Magnetic moments of BeMn2Co5C2 (P4/mbm)

The starting structure is that of BeSc2Ir5B2 (P4/mbm), with Ir replaced by Co, B replaced by C, and Sc replaced by Mn.

VASP relaxed the atoms and the lattice in PBE, with PBE PAW potentials (Be, C, Mn_pv, Co), a 520 eV cutoff, Gaussian smearing of 0.1 eV and 3×3×10 k-points along the computed cell's own vectors. The spins are collinear and spin–orbit coupling is left out, so no moment has an orbital part. An atom's moment is the part within a sphere round it, so the atoms' moments needn't add up to the cell's. In a test, such moments on V to Ni lay typically 0.2 to 0.4 μB from measured ordered moments. In a test, a search of spin orders like the one below ended with antiparallel spins for three in four known antiferromagnets, and with parallel ones for seven in eight ferromagnets.

Computing times, on virtual CPUs of a shared server
Method | k-points | Work | Runs | Total CPU time
PBE (VASP) | 3×3×10 | 1 cell of 20 atoms, relaxed | 4 | 93 min
A total includes any relaxation, mostly from another method's geometry, and further runs for band edges, spin states, other properties or references, whose cells and meshes can differ.

The PBE formation energy is against the pure elements, each relaxed by the same method, and has no fitted corrections. In a test on known compounds, such values lay typically 0.05 eV per atom from measured enthalpies, and over 0.18 in one case of ten. It doesn't show whether the crystal is stable against other compounds.

The crystal is tetragonal, P4/mbm (No. 127), with a = 8.360 Å, c = 2.707 Å. These and the sites are of the conventional cell, and the computed one has 20 atoms.

Element | Site | Position | Spin moment in PBE (μB)
Be | 2a | 0, 0, 0 | −0.06
C | 4g | 0.3714, 0.1286, 0 | −0.06
Mn | 4g | 0.1800, 0.3200, 0 | 3.18
Co | 8j | 0.2158, 0.0664, 1/2 | 0.59
Co | 2c | 0, 1/2, 1/2 | 0.63

Property | Method and value
Net spin moment of the 20-atom cell | PBE gives 18.30 μB
Formation energy | PBE gives −0.010 eV/atom
Volume | PBE gives 9.46 Å³ per atom

In PBE the state given has parallel spins, and no gap or one of under 0.1 eV. Its spins started with sizes of 4 μB on Mn and 2.5 μB on Co. The crystal was first relaxed from a start with parallel spins, and two other patterns of signs were then tried at that geometry. The first state is the one given. The nearest other had antiparallel spins that cancel, and lay 39 meV per atom of Co or Mn above it. An order that wasn't tried may lie lower. The relaxation kept the symmetry of the atoms and their starting spins. Any distortions of under 0.02 Å were then averaged out.